Relaxed structures: Sr2CuGaO3S

Films of Sr2CuGaO3S with (100) faces were cut to different thicknesses. Each has the bulk's composition, and bare surfaces. The in-plane lattice was held at the bulk's, and all atoms relaxed.

Sr2CuGaO3S (P4/nmm), relaxed in r2SCAN:
{"group": "P4/nmm", "origin": 2, "cell": {"a": 3.858, "c": 15.748}, "sites": [["Cu", "2a", 0.25, 0.75, 0], ["Ga", "2c", 0.25, 0.25, 0.3116], ["O", "2c", 0.25, 0.25, 0.4307], ["O", "4f", 0.25, 0.75, 0.2884], ["S", "2c", 0.25, 0.25, 0.0901], ["Sr", "2c", 0.25, 0.25, 0.5866], ["Sr", "2c", 0.25, 0.25, 0.8157]]}

Sr2CuGaO3S (P4/nmm), relaxed in PBEsol:
{"group": "P4/nmm", "origin": 2, "cell": {"a": 3.847, "c": 15.523}, "sites": [["Cu", "2a", 0.25, 0.75, 0], ["Ga", "2c", 0.25, 0.25, 0.3099], ["O", "2c", 0.25, 0.25, 0.4311], ["O", "4f", 0.25, 0.75, 0.2863], ["S", "2c", 0.25, 0.25, 0.0894], ["Sr", "2c", 0.25, 0.25, 0.5873], ["Sr", "2c", 0.25, 0.25, 0.8178]]}

The (100) surface of Sr2CuGaO3S (P4/nmm), 3.8 Å film, relaxed in r2SCAN:
16
Lattice="3.8582 0 0 0 15.748 0 0 0 14.9233" pbc="T T F"
O 0 10.391 5.029
Ga 1.929 10.05 5.413
S 1.929 14.926 5.925
Sr 0 12.603 6.155
O 1.929 8.483 6.37
Cu 0 15.632 6.773
O 1.929 11.242 6.919
Sr 1.929 6.328 7.292
Sr 0 9.42 7.631
O 0 4.506 8.004
Cu 1.929 0.116 8.15
O 0 7.265 8.554
Sr 1.929 3.145 8.769
S 0 0.822 8.998
Ga 0 5.698 9.51
O 1.929 5.357 9.894

The (100) surface of Sr2CuGaO3S (P4/nmm), 3.8 Å film, relaxed in PBEsol:
16
Lattice="3.8465 0 0 0 15.523 0 0 0 14.9233" pbc="T T F"
O 0 10.269 5.018
Ga 1.923 9.919 5.402
S 1.923 14.757 5.915
Sr 0 12.454 6.155
O 1.923 8.352 6.375
Cu 0 15.44 6.774
O 1.923 11.112 6.914
Sr 1.923 6.226 7.317
Sr 0 9.296 7.606
O 0 4.411 8.009
Cu 1.923 0.083 8.15
O 0 7.171 8.549
Sr 1.923 3.069 8.769
S 0 0.766 9.008
Ga 0 5.604 9.522
O 1.923 5.254 9.906

The (100) surface of Sr2CuGaO3S (P4/nmm), 5.8 Å film, relaxed in r2SCAN:
24
Lattice="3.8582 0 0 0 15.748 0 0 0 16.8467" pbc="T T F"
S 1.929 15.023 6.241
O 0 4.571 6.407
Sr 1.929 2.928 6.489
O 0 11.069 6.471
Sr 1.929 6.429 6.646
Ga 1.929 10.603 6.6
O 1.929 8.787 6.751
Cu 0 0.121 6.917
S 0 1.913 8.423
O 1.929 4.534 8.423
Ga 0 4.719 8.423
O 0 6.638 8.423
Sr 0 9.078 8.423
O 1.929 11.257 8.423
Sr 0 12.759 8.423
Cu 1.929 15.307 8.423
Cu 0 0.121 9.93
O 1.929 8.787 10.095
Sr 1.929 6.429 10.201
Ga 1.929 10.603 10.247
Sr 1.929 2.928 10.358
O 0 4.571 10.44
O 0 11.069 10.376
S 1.929 15.023 10.606

The (100) surface of Sr2CuGaO3S (P4/nmm), 5.8 Å film, relaxed in PBEsol:
24
Lattice="3.8465 0 0 0 15.523 0 0 0 16.8467" pbc="T T F"
S 1.923 14.82 6.241
O 0 4.473 6.399
Sr 1.923 2.863 6.489
O 0 10.948 6.473
Ga 1.923 10.469 6.587
Sr 1.923 6.323 6.664
O 1.923 8.648 6.762
Cu 0 0.116 6.914
S 0 1.874 8.423
O 1.923 4.433 8.423
Ga 0 4.614 8.423
O 0 6.538 8.423
Sr 0 8.964 8.423
O 1.923 11.126 8.423
Sr 0 12.588 8.423
Cu 1.923 15.162 8.423
Cu 0 0.116 9.933
O 1.923 8.648 10.084
Sr 1.923 6.323 10.183
Ga 1.923 10.469 10.26
Sr 1.923 2.863 10.358
O 0 4.473 10.448
O 0 10.948 10.374
S 1.923 14.82 10.606

The (100) surface of Sr2CuGaO3S (P4/nmm), 7.7 Å film, relaxed in r2SCAN:
32
Lattice="3.8582 0 0 0 15.748 0 0 0 18.77" pbc="T T F"
O 0 10.885 6.166
S 1.929 15.072 6.261
Ga 1.929 10.446 6.392
O 0 4.454 6.684
Sr 1.929 2.841 6.796
Sr 1.929 6.307 6.831
O 1.929 8.662 6.757
Cu 0 0.13 6.939
Sr 0 12.823 7.855
O 1.929 11.258 8.121
Sr 0 9.137 8.343
O 0 6.649 8.549
Cu 1.929 15.71 8.538
S 0 1.69 8.707
O 1.929 4.465 8.694
Ga 0 4.737 8.667
Ga 1.929 11.011 10.103
O 0 11.283 10.076
S 1.929 14.058 10.063
Cu 0 0.038 10.232
O 1.929 9.099 10.221
Sr 1.929 6.611 10.427
O 0 4.49 10.649
Sr 1.929 2.925 10.915
Cu 1.929 15.618 11.831
Sr 0 9.441 11.939
O 0 7.086 12.013
Sr 0 12.907 11.974
O 1.929 11.294 12.086
Ga 0 5.302 12.378
S 0 0.676 12.509
O 1.929 4.863 12.604

The (100) surface of Sr2CuGaO3S (P4/nmm), 7.7 Å film, relaxed in PBEsol:
32
Lattice="3.8465 0 0 0 15.523 0 0 0 18.77" pbc="T T F"
O 0 10.76 6.166
S 1.923 14.904 6.269
Ga 1.923 10.309 6.38
O 0 4.366 6.681
Sr 1.923 2.775 6.797
O 1.923 8.525 6.772
Sr 1.923 6.2 6.858
Cu 0 0.149 6.957
Sr 0 12.661 7.86
O 1.923 11.133 8.111
Sr 0 9.017 8.34
Cu 1.923 0.002 8.55
O 0 6.552 8.554
S 0 1.67 8.725
O 1.923 4.364 8.704
Ga 0 4.633 8.672
S 1.923 13.853 10.045
Ga 1.923 10.89 10.098
O 0 11.159 10.066
O 1.923 8.971 10.216
Cu 0 15.521 10.22
Sr 1.923 6.506 10.43
O 0 4.39 10.659
Sr 1.923 2.862 10.909
Cu 1.923 15.374 11.813
Sr 0 9.323 11.912
O 0 6.998 11.998
Sr 0 12.748 11.973
O 1.923 11.157 12.089
Ga 0 5.214 12.39
S 0 0.619 12.501
O 1.923 4.763 12.604

The (100) surface of Sr2CuGaO3S (P4/nmm), 9.6 Å film, relaxed in r2SCAN:
40
Lattice="3.8582 0 0 0 15.748 0 0 0 20.6933" pbc="T T F"
S 1.929 14.759 6.333
O 0 4.536 6.443
O 0 11.044 6.413
Sr 1.929 2.914 6.554
Ga 1.929 10.624 6.595
Sr 1.929 6.493 6.688
O 1.929 8.817 6.83
Cu 0 15.709 6.823
Sr 0 12.859 8.211
S 0 1.624 8.442
O 1.929 4.533 8.404
Ga 0 4.819 8.4
O 0 6.715 8.406
O 1.929 11.288 8.397
Sr 0 9.203 8.471
Cu 1.929 15.671 8.489
Cu 0 0.043 10.347
Sr 1.929 2.904 10.347
O 0 4.566 10.347
Sr 1.929 6.476 10.347
O 1.929 8.996 10.347
Ga 1.929 10.904 10.347
O 0 11.271 10.347
S 1.929 14.368 10.347
Sr 0 9.203 12.222
Cu 1.929 15.671 12.205
S 0 1.624 12.251
O 1.929 4.533 12.289
Ga 0 4.819 12.293
O 0 6.715 12.287
O 1.929 11.288 12.296
Sr 0 12.859 12.482
O 1.929 8.817 13.863
Cu 0 15.709 13.87
Sr 1.929 6.493 14.006
Sr 1.929 2.914 14.14
Ga 1.929 10.624 14.099
O 0 4.536 14.25
O 0 11.044 14.28
S 1.929 14.759 14.361

The (100) surface of Sr2CuGaO3S (P4/nmm), 9.6 Å film, relaxed in PBEsol:
40
Lattice="3.8465 0 0 0 15.523 0 0 0 20.6933" pbc="T T F"
S 1.923 14.576 6.344
O 0 4.439 6.434
O 0 10.924 6.42
Sr 1.923 2.832 6.56
Ga 1.923 10.493 6.59
Sr 1.923 6.379 6.705
O 1.923 8.683 6.843
Cu 0 15.501 6.843
Sr 0 12.697 8.228
O 1.923 4.431 8.403
Ga 0 4.711 8.395
O 0 6.615 8.404
O 1.923 11.157 8.399
S 0 1.602 8.463
Sr 0 9.077 8.47
Cu 1.923 15.476 8.501
Cu 0 0.027 10.347
Sr 1.923 2.839 10.347
O 0 4.481 10.347
Sr 1.923 6.368 10.347
O 1.923 8.857 10.347
Ga 1.923 10.767 10.347
O 0 11.148 10.347
S 1.923 14.174 10.347
S 0 1.602 12.23
Sr 0 9.077 12.223
Cu 1.923 15.476 12.193
O 1.923 4.431 12.29
Ga 0 4.711 12.298
O 0 6.615 12.29
O 1.923 11.157 12.294
Sr 0 12.697 12.465
O 1.923 8.683 13.85
Cu 0 15.501 13.85
Sr 1.923 6.379 13.988
Sr 1.923 2.832 14.134
Ga 1.923 10.493 14.103
O 0 4.439 14.26
O 0 10.924 14.273
S 1.923 14.576 14.349
